Crystal record: Na2LiNbS4 (P-42m)

This crystal was modelled from Na2LiTaS4 (P-42m) by replacing Ta by Nb.

We optimised the atoms and lattice with plane-wave r2SCAN in our DFT code, keeping the symmetry. For comparison we relaxed it with the hybrid HSE06 (VASP), PBEsol (our DFT code) and the machine-learned potential PET-OMat-S.

Computing times, on virtual CPUs of a shared AMD EPYC server
Method | k-points | One run
r2SCAN (our DFT code) | 4×4×4 | 38 s on 1 CPU
PBEsol (our DFT code) | 4×4×4 | 20 s on 1 CPU
HSE06 (VASP) | 3×3×3 | not given
PET-OMat-S | n/a | under 1 s on 1 CPU
One run is the wall time to compute the 8-atom cell from scratch, at fixed geometry with those k-points, plus any analysis of its bands, orbitals and charges, which differs between methods. Semilocal runs correct the energies, forces and stresses of HSE06 (VASP) for a coarse k-mesh, and a single run's time leaves them out.

The formation energy's elemental references include the S8 molecule. The HSE06 k-mesh is coarse, which can put its gap about 0.05 eV off.

{"space_group": "P-42m (No. 111)", "abc_angstrom": [6.878, 6.878, 6.097], "angles": [90, 90, 90], "sites": [["Li", "1b", 0.5, 0.5, 0.5], ["Na", "2e", 0, 0.5, 0], ["S", "4n", 0.3112, 0.6888, 0.2217], ["Nb", "1d", 0.5, 0.5, 0]]}

At 0 K, r2SCAN finds no imaginary vibration at the zone centre.

Band gap (eV): r2SCAN gives 3.09, HSE06 gives 3.82, PBEsol gives 2.75
Formation energy (eV/atom): r2SCAN gives −1.294, HSE06 gives −1.218, PBEsol gives −1.084, PET-OMat-S gives −1.115
Volume per atom (Å³): r2SCAN gives 36.05, HSE06 gives 36.35, PBEsol gives 35.53, PET-OMat-S gives 36.41
Mean static permittivity: r2SCAN gives 3.4, PBEsol gives 3.5
Bulk modulus (GPa): PBEsol gives 10, PET-OMat-S gives 10
Harmonic-mean electron mass (m_e): r2SCAN gives 1.897, HSE06 gives 1.737, PBEsol gives 1.831
Mean electronic permittivity: r2SCAN gives 2.48, PBEsol gives 2.58
Shear modulus (GPa): PBEsol gives 4, PET-OMat-S gives 4

In r2SCAN the gap is indirect; the valence edge is mainly S p; the conduction edge is mainly Nb d.